Relaxed structures: TaTe2

Sheets with different numbers of (0001) layers were taken from layered TaTe2, stacked as in the bulk. Each sheet stands free in vacuum, and its atoms and in-plane lattice relaxed.

A sheet of TaTe2 (P63mc), 1 layer, relaxed in PBE+D3(BJ) (VASP):
3
Lattice="3.6533 0 0 -1.8267 3.1639 0 0 0 16.6606" pbc="T T F"
Te 0 0 6.494
Ta 1.827 1.055 8.334
Te 0 0 10.174

A sheet of TaTe2 (P63mc), 2 layers, relaxed in PBE+D3(BJ) (VASP):
6
Lattice="3.6377 0 0 -1.8188 3.1503 0 0 0 23.2365" pbc="T T F"
Te 0 0 6.455
Ta 1.819 1.05 8.321
Te 0 0 10.141
Te 0 2.1 13.094
Ta 1.819 1.05 14.914
Te 0 2.1 16.78

A sheet of TaTe2 (P63mc), 4 layers, relaxed in PBE+D3(BJ) (VASP):
12
Lattice="3.6335 0 0 -1.8168 3.1467 0 0 0 36.4983" pbc="T T F"
Te 0 0 6.412
Ta 1.817 1.049 8.286
Te 0 0 10.105
Te 0 2.098 13.054
Ta 1.817 1.049 14.885
Te 0 2.098 16.729
Te 0 0 19.776
Ta 0 2.098 21.62
Te 0 0 23.446
Te 1.817 1.049 26.385
Ta 0 2.098 28.205
Te 1.817 1.049 30.078
